MgZn5SSe5 (Cm)

This crystal was built from Mg6SSe5 (C2/m) by replacing 83.3% of the Mg by Ca in an ordered pattern, then replacing Ca by Zn.

How was it computed?
HSE06: hybrid DFT (our DFT code), gave the structure
G0W0@r2SCAN: many-body GW (VASP), at the HSE06 geometry

Computing times, on virtual CPUs of a shared AMD EPYC server
Method | k-points | One run
HSE06 (our DFT code) | 5×5×5 | 84 s on 8 CPUs
r2SCAN (our DFT code) | 5×5×5 | 3 min on 1 CPU
r2SCANh (VASP) | 3×3×3 | not given
G0W0@r2SCAN (VASP) | 3×3×2 | not given
evGW@r2SCAN (VASP) | 2×2×2 | not given
One run is the wall time to compute the 12-atom cell from scratch, at fixed geometry with those k-points, plus any analysis of its bands, orbitals and charges, which differs between methods.

An atom moved by 1.1 Å as the cell relaxed, so its bonds may not be those that it was built with. The cell's proportions changed by 34% as it relaxed. A machine-learned potential finds that this structure, once disturbed, distorts and gains at least 141 meV per atom. The G0W0@r2SCAN gap is rough, as its basis and k-mesh aren't fully converged. The formation energy's elemental references include the S8 molecule.

Where are the atoms?
data_MgZn5SSe5
_symmetry_space_group_name_H-M 'Cm'
_symmetry_Int_Tables_number 8
_cell_length_a 7.1
_cell_length_b 11.484
_cell_length_c 6.572
_cell_angle_alpha 90
_cell_angle_beta 94.29
_cell_angle_gamma 90
loop_
_atom_site_label
_atom_site_fract_x
_atom_site_fract_y
_atom_site_fract_z
Zn1 0.1707 0 0.8191
Mg1 0.8814 0 0.3177
Zn2 0.1647 0.3259 0.7879
Zn3 0.3997 0.1612 0.3144
S1 0.5685 0 0.4431
Se1 0.8485 0 0.9154
Se2 0.361 0.1667 0.9385
Se3 0.09 0.174 0.4616

What does the calculation predict?
Band gap (eV): HSE06 gives 2.12, G0W0@r2SCAN gives 2.34
Formation energy (eV/atom): HSE06 gives −0.829
Volume per atom (Å³): HSE06 gives 22.26

In HSE06 the gap is indirect. evGW@r2SCAN tends to overestimate gaps. The self-consistent evGW@r2SCAN in the program VASP gives a band gap of 2.63 eV. Local-orbital LDA in the program GPAW disagrees on the band gap, giving 0.86 eV. PBEsol in our DFT code disagrees on the band gap, giving 1.00 eV.

What is known of its stability?
At 0 K, the machine-learned potential SevenNet-0 finds it unstable, with imaginary vibration at the zone centre (down to 45i cm⁻¹).